Relaxed structures from a DFT study of interstitial K in ZrO2 (P21/c)

They can include metastable forms and reference structures, such as a clean host or a free molecule. Learned potentials proposed many of the starting structures, and made any amorphous part.

A periodic cell (KO48Zr24, net moment 1 μB), relaxed in DD-RSH-CAM:
73
Lattice="6.0144 -5.2253 -5.2696 6.0144 5.2253 -5.2696 3.4302 0 10.5104" pbc="T T T"
O 8.537 0.898 -7.141
Zr 10.236 -0.241 -6.853
Zr 7.362 -2.913 -6.412
Zr 7.344 2.407 -6.435
O 9.091 -1.762 -6.142
O 10.843 1.249 -5.354
O 11.498 -1.228 -5.283
O 6.188 3.923 -5.191
O 6.284 -1.314 -5.072
O 8.046 1.819 -4.52
Zr 9.999 -2.418 -4.337
Zr 9.783 2.844 -4.135
Zr 6.939 0.329 -3.807
Zr 12.032 0.185 -3.728
O 8.815 -0.616 -3.561
K 7.634 -2.458 -3.071
O 5.359 -3.877 -2.766
O 5.357 1.353 -2.837
O 10.518 1.384 -2.745
O 5.771 3.856 -2.589
O 10.981 -1.334 -2.537
O 5.681 -1.324 -2.448
O 2.558 0.95 -2.019
O 7.677 0.899 -1.895
O 12.817 0.893 -1.868
O 7.592 -4.447 -1.779
Zr 4.184 -0.215 -1.567
Zr 9.396 -0.177 -1.578
Zr 14.511 -0.22 -1.58
Zr 6.502 2.393 -1.161
Zr 6.323 -2.863 -0.92
O 3.018 -1.688 -0.798
O 8.15 -1.711 -0.81
O 8.227 3.446 -0.82
O 4.986 1.224 -0.216
O 10.082 1.267 -0.163
O 10.498 -1.279 0.086
O 5.328 -1.309 0.171
O 2.216 1.369 0.518
O 12.385 1.71 0.746
O 7.198 -3.501 0.817
O 7.248 1.706 0.752
Zr 8.949 -2.377 1.063
Zr 8.937 2.821 1.066
Zr 0.864 0.089 1.474
Zr 6.05 0.227 1.519
Zr 11.191 0.21 1.478
O 7.749 -0.907 1.82
O 12.896 -0.906 1.776
O 7.746 4.33 1.802
O 2.564 -0.96 1.878
O 9.646 1.336 2.446
O 9.627 -3.888 2.459
O 4.465 1.33 2.487
O 10.073 -1.348 2.725
O 10.067 3.889 2.716
O 4.92 -1.325 2.757
O 6.829 0.902 3.363
Zr 3.329 -0.224 3.733
Zr 8.527 -0.236 3.691
Zr 5.613 -2.818 4.134
Zr 5.606 2.382 4.101
O 7.31 3.503 4.417
O 7.348 -1.711 4.455
O 9.199 -3.971 5.099
O 4.029 1.278 5.105
O 9.221 1.25 5.052
O 4.489 -1.275 5.361
O 6.378 1.686 5.948
Zr 8.041 -2.391 6.348
Zr 8.05 2.811 6.296
Zr 5.162 0.223 6.719
O 6.842 -0.927 7.055

A periodic cell (KO48Zr24, charge -1), relaxed in DD-RSH-CAM:
73
Lattice="6.0144 -5.2253 -5.2696 6.0144 5.2253 -5.2696 3.4302 0 10.5104" pbc="T T T"
O 8.535 0.91 -7.143
Zr 10.252 -0.212 -6.863
Zr 7.367 -2.922 -6.406
O 9.119 -1.758 -6.131
O 11.691 -1.115 -5.381
O 10.781 1.306 -5.364
O 6.181 3.93 -5.207
O 6.282 -1.311 -5.067
O 8.206 -3.821 -4.761
O 8.016 1.855 -4.508
Zr 10.131 -2.357 -4.441
Zr 9.782 2.838 -4.144
Zr 6.944 0.336 -3.771
Zr 11.983 0.167 -3.745
O 8.776 -0.569 -3.56
K 7.718 -2.472 -3.044
O 5.368 -3.889 -2.773
O 5.325 1.36 -2.818
O 10.495 1.388 -2.738
O 5.752 3.866 -2.633
O 5.694 -1.346 -2.451
O 10.992 -1.349 -2.547
O 2.564 0.945 -2.019
O 7.658 0.891 -1.863
O 12.816 0.905 -1.866
O 7.605 -4.464 -1.791
Zr 4.204 -0.228 -1.564
Zr 9.364 -0.165 -1.591
Zr 14.493 -0.222 -1.594
Zr 6.426 2.414 -1.102
Zr 6.326 -2.903 -0.921
O 3.008 -1.682 -0.801
O 8.152 -1.71 -0.794
O 8.268 3.41 -0.831
O 4.934 1.13 -0.153
O 10.077 1.258 -0.153
O 10.495 -1.286 0.09
O 5.347 -1.341 0.168
O 12.389 1.699 0.749
O 7.194 -3.505 0.81
O 7.191 1.738 0.8
Zr 8.943 -2.384 1.059
Zr 8.924 2.827 1.062
Zr 0.868 0.085 1.463
Zr 6.04 0.192 1.528
Zr 11.179 0.205 1.481
O 7.757 -0.914 1.83
O 12.871 -0.914 1.783
O 7.739 4.314 1.814
O 2.575 -0.937 1.864
O 9.63 -3.891 2.457
O 4.507 1.342 2.472
O 9.637 1.334 2.451
O 10.079 -1.346 2.734
O 10.067 3.888 2.711
O 4.924 -1.333 2.754
O 6.83 0.88 3.385
Zr 3.326 -0.245 3.733
Zr 8.531 -0.239 3.704
Zr 5.611 -2.834 4.141
Zr 5.593 2.37 4.092
Zr 10.765 2.409 4.08
O 7.3 3.504 4.421
O 7.348 -1.716 4.459
O 9.186 -3.969 5.094
O 4.022 1.265 5.097
O 9.212 1.254 5.058
O 4.507 -1.281 5.368
O 6.37 1.684 5.949
Zr 8.054 -2.389 6.344
Zr 8.043 2.816 6.3
Zr 5.168 0.219 6.721
O 6.847 -0.936 7.049

A periodic cell (KO48Zr24, net moment 1 μB), relaxed in DD-RSH-CAM:
73
Lattice="6.0144 -5.2253 -5.2696 6.0144 5.2253 -5.2696 3.4302 0 10.5104" pbc="T T T"
O 8.506 0.832 -7.128
Zr 10.232 -0.219 -6.788
Zr 7.341 -2.792 -6.364
Zr 7.392 2.387 -6.414
O 9.06 -1.712 -6.053
O 10.968 1.239 -5.359
O 6.216 -1.229 -5.201
O 6.258 3.937 -5.162
O 11.376 -1.262 -5.11
O 8.158 1.649 -4.56
O 7.922 -3.224 -4.382
Zr 9.858 2.697 -4.154
Zr 9.794 -2.29 -4.143
Zr 6.954 0.227 -3.811
Zr 12.117 0.194 -3.734
Zr 6.731 -5.034 -3.613
O 8.69 -0.797 -3.426
O 8.511 3.978 -3.198
O 5.395 1.306 -2.85
O 10.548 1.309 -2.757
O 5.241 -3.84 -2.666
O 5.892 -1.362 -2.588
O 10.945 -1.362 -2.488
O 5.736 3.838 -2.458
O 2.573 0.903 -1.868
O 7.708 0.929 -1.882
O 12.856 0.888 -1.853
O 7.644 -4.377 -1.809
Zr 4.397 -0.253 -1.755
Zr 9.39 -0.209 -1.513
Zr 14.563 -0.234 -1.534
Zr 6.5 -2.858 -1.095
Zr 6.534 2.395 -1.108
O 3.134 -1.842 -0.909
O 8.198 -1.716 -0.805
O 8.162 3.564 -0.656
O 5.032 1.284 -0.229
O 10.099 1.274 -0.154
O 5.361 -1.269 0.094
O 10.519 -1.278 0.118
K 3.08 0.143 0.394
O 7.267 -3.518 0.788
O 7.308 1.686 0.778
O 12.418 1.719 0.761
Zr 8.972 -2.402 1.085
Zr 8.989 2.836 1.116
Zr 6.107 0.221 1.486
Zr 11.229 0.208 1.497
O 7.779 -0.905 1.818
O 12.916 -0.907 1.81
O 7.772 4.297 1.888
O 4.438 1.298 2.396
O 9.668 -3.889 2.479
O 9.662 1.334 2.473
O 4.95 -1.361 2.733
O 10.084 -1.347 2.73
O 10.122 3.89 2.73
O 6.804 0.901 3.379
Zr 3.362 -0.298 3.736
Zr 8.535 -0.205 3.7
Zr 5.657 -2.836 4.144
Zr 5.623 2.373 4.143
O 7.352 -1.724 4.43
O 7.324 3.509 4.467
O 9.186 -3.947 5.1
O 4.077 1.264 5.112
O 9.232 1.287 5.076
O 4.523 -1.278 5.371
O 6.401 1.707 6.015
Zr 8.134 -2.427 6.296
Zr 8.102 2.841 6.313
Zr 5.2 0.233 6.771
O 6.952 -0.891 7.016

A periodic cell (KO48Zr24, charge +1), relaxed in HSE06:
73
Lattice="6.0144 -5.2253 -5.2696 6.0144 5.2253 -5.2696 3.4302 0 10.5104" pbc="T T T"
O 8.545 0.884 -7.091
Zr 10.253 -0.222 -6.837
Zr 7.368 -2.89 -6.387
Zr 7.358 2.409 -6.401
O 9.115 -1.754 -6.112
O 10.864 1.233 -5.309
O 11.483 -1.273 -5.212
O 6.227 3.929 -5.159
O 6.31 -1.31 -5.057
O 8.305 -3.764 -4.697
O 8.054 1.822 -4.46
Zr 10.023 -2.406 -4.325
Zr 9.796 2.85 -4.101
Zr 6.943 0.308 -3.792
Zr 12.069 0.195 -3.684
O 8.85 -0.682 -3.593
K 7.623 -2.466 -3.002
O 5.374 1.35 -2.797
O 5.36 -3.88 -2.726
O 10.52 1.382 -2.706
O 5.809 3.858 -2.553
O 11.009 -1.352 -2.549
O 5.688 -1.326 -2.418
O 2.551 0.939 -1.965
O 7.696 0.852 -1.869
O 12.814 0.863 -1.803
O 7.588 -4.457 -1.705
Zr 9.436 -0.19 -1.551
Zr 4.196 -0.202 -1.537
Zr 14.541 -0.212 -1.546
Zr 6.553 2.376 -1.155
Zr 6.335 -2.862 -0.873
O 3.048 -1.707 -0.783
O 8.176 -1.705 -0.779
O 8.262 3.424 -0.824
O 4.997 1.266 -0.167
O 10.076 1.259 -0.124
O 10.543 -1.27 0.087
O 5.347 -1.292 0.196
O 7.243 1.733 0.803
O 12.38 1.738 0.804
O 7.204 -3.465 0.885
Zr 8.982 -2.374 1.088
Zr 8.962 2.82 1.1
Zr 0.873 0.096 1.513
Zr 11.203 0.21 1.509
Zr 6.078 0.209 1.553
O 7.789 -0.882 1.835
O 12.937 -0.878 1.787
O 7.79 4.361 1.807
O 2.592 -0.916 1.883
O 9.623 -3.88 2.5
O 9.649 1.34 2.491
O 4.474 1.367 2.479
O 10.114 -1.347 2.739
O 10.101 3.889 2.74
O 4.943 -1.32 2.778
O 6.819 0.865 3.426
Zr 8.549 -0.236 3.726
Zr 3.348 -0.211 3.763
Zr 5.629 2.383 4.135
Zr 5.624 -2.809 4.172
O 7.355 3.475 4.418
O 7.382 -1.743 4.459
O 4.036 1.282 5.132
O 9.223 1.254 5.1
O 9.244 -3.974 5.159
O 4.512 -1.274 5.379
O 6.375 1.719 6.008
Zr 8.07 2.808 6.326
Zr 8.051 -2.385 6.38
Zr 5.169 0.224 6.75
O 6.874 -0.89 7.063
